Crystal record: Zr2CoS4 (Fd-3m)

This crystal was built from Zr2CuS4 (Fd-3m) by replacing Cu by Co.

VASP relaxed the cell in r2SCAN, with PBE PAW potentials (S, Co, Zr_sv), a 500 eV cutoff, Gaussian smearing of 0.1 eV. That geometry also served for the hybrid HSE06 (VASP).

Computing times, on virtual CPUs of a shared Intel Xeon server
Method | k-points | One run
r2SCAN (VASP) | 6×6×6 | not given
r2SCAN (GPAW) | 6×6×6 | 10 min on 8 CPUs
OFR2 (VASP) | 6×6×6 | not given
r2SCAN+rVV10 (VASP) | 6×6×6 | not given
sX-LDA (VASP) | 3×3×3 | not given
HSE06 (VASP) | 6×6×6 | not given
PBEsol+DMFT (w2dynamics) | 6×6×6 | not given
One run is the wall time to compute the 14-atom cell from scratch, at fixed geometry with those k-points, plus any analysis of its bands, orbitals and charges, which differs between methods. HSE06 (VASP) takes its exact exchange from every second k-point along each axis. DMFT's k-points and times are for primitive cells, which can have fewer atoms, and one run covers its bands and all the iterations of its loop.

r2SCAN tends to overstate a metal's moments. The formation energy's elemental references include the S8 molecule. HSE06 tends to make a metal's bands too wide and its moments too large, so a GGA is often nearer to measurement. The density of states is a broadened average over interpolated bands, and can be 20% or more from the value at the Fermi level itself. Bulk Zr2CoS4 was computed with parallel spins. At its relaxed geometry under PBEsol, one antiparallel start ends within 15 meV per magnetic atom, so the true order is left open. That test may not hold for r2SCAN, which finds much larger moments.

The crystal is cubic (Fd-3m). Its primitive cell in extended XYZ format, in Å:
14
Lattice="0 5.1929 5.1929 5.1929 0 5.1929 5.1929 5.1929 0" pbc="T T T"
S 9.091 9.091 9.091
S 3.891 3.891 3.891
S 3.891 6.495 6.495
S 9.091 6.487 6.487
S 6.487 6.487 9.091
S 6.495 6.495 3.891
S 6.495 3.891 6.495
S 6.487 9.091 6.487
Co 7.789 7.789 7.789
Co 5.193 5.193 5.193
Zr 1.298 1.298 1.298
Zr 1.298 3.895 3.895
Zr 3.895 3.895 1.298
Zr 3.895 1.298 3.895

At 0 K, the machine-learned potential MACE-MPA-0 finds no imaginary vibration at the zone centre.

Property | Method and value
Formation energy (eV/atom) | r2SCAN gives −1.475
Spin moment per atom (μB) | r2SCAN gives 0.25, HSE06 gives 0.26
Volume per atom (Å³) | r2SCAN gives 20.00
Density of states within 0.4 eV of E_F (states/eV per atom) | r2SCAN gives 0.62, HSE06 gives 0.39

It has no band gap in r2SCAN, and the states at the Fermi level are mainly Zr d and Co d. It has none in HSE06 either. Local-orbital LDA in the program SIESTA disagrees on the density of states within 0.4 eV of E_F, giving 0.78 states/eV per atom. Dynamical mean-field theory (PBEsol+DMFT in w2dynamics; U = 7.3 eV and J = 0.88 eV on Co d; a static U of 3 eV on S p) describes the paramagnet at 600 K. Such results depend on U and J, and some true Mott insulators stay metals. The paramagnet is a bad metal, in which d electrons of Co scatter too strongly to form quasiparticles, so it has no mass enhancement. It has unscreened d moments of up to 1.8 μB.